Relaxed structures: Sc5SiTe5

In Sc5SiTe5, a fraction x of the Sc atoms was replaced by Y. Every composition used one cell of 11 atoms with 5 of these sites, and the atoms and the lattice relaxed.

Sc5SiTe5 (C2/m), relaxed in PBEsol:
{"group": "C2/m", "cell": {"a": 12.756, "b": 5.723, "c": 8.046, "beta": 108.75}, "sites": [["Sc", "2a", 0, 0, 0], ["Sc", "4i", 0.1549, 0.5, 0.3147], ["Sc", "4i", 0.1575, 0.5, 0.8436], ["Si", "2b", 0, 0.5, 0], ["Te", "2d", 0, 0.5, 0.5], ["Te", "4i", 0.1624, 0, 0.8221], ["Te", "4i", 0.171, 0, 0.3368]]}

Y2Sc3SiTe5 (C2/m), relaxed in PBEsol:
{"group": "C2/m", "cell": {"a": 13.064, "b": 5.875, "c": 8.312, "beta": 109.05}, "sites": [["Sc", "2a", 0, 0, 0], ["Sc", "4i", 0.1517, 0.5, 0.8422], ["Si", "2b", 0, 0.5, 0], ["Te", "2d", 0, 0.5, 0.5], ["Te", "4i", 0.1618, 0, 0.8364], ["Te", "4i", 0.1727, 0, 0.323], ["Y", "4i", 0.1611, 0.5, 0.3194]]}

Y3Sc2SiTe5 (C2/m), relaxed in PBEsol:
{"group": "C2/m", "cell": {"a": 13.334, "b": 5.911, "c": 8.366, "beta": 108.85}, "sites": [["Sc", "4i", 0.1498, 0.5, 0.8415], ["Si", "2b", 0, 0.5, 0], ["Te", "2d", 0, 0.5, 0.5], ["Te", "4i", 0.1691, 0, 0.8364], ["Te", "4i", 0.1798, 0, 0.3288], ["Y", "2a", 0, 0, 0], ["Y", "4i", 0.1573, 0.5, 0.3191]]}

Y4ScSiTe5 (C2/m), relaxed in PBEsol:
{"group": "C2/m", "cell": {"a": 13.235, "b": 5.992, "c": 8.412, "beta": 108.86}, "sites": [["Sc", "2a", 0, 0, 0], ["Si", "2b", 0, 0.5, 0], ["Te", "2d", 0, 0.5, 0.5], ["Te", "4i", 0.1556, 0, 0.8222], ["Te", "4i", 0.1643, 0, 0.331], ["Y", "4i", 0.1597, 0.5, 0.8428], ["Y", "4i", 0.1598, 0.5, 0.3184]]}

Y5SiTe5 (C2/m), relaxed in PBEsol:
{"group": "C2/m", "cell": {"a": 13.456, "b": 6.024, "c": 8.476, "beta": 108.74}, "sites": [["Si", "2b", 0, 0.5, 0], ["Te", "2d", 0, 0.5, 0.5], ["Te", "4i", 0.1623, 0, 0.8219], ["Te", "4i", 0.1704, 0, 0.3376], ["Y", "2a", 0, 0, 0], ["Y", "4i", 0.1564, 0.5, 0.3178], ["Y", "4i", 0.158, 0.5, 0.8416]]}
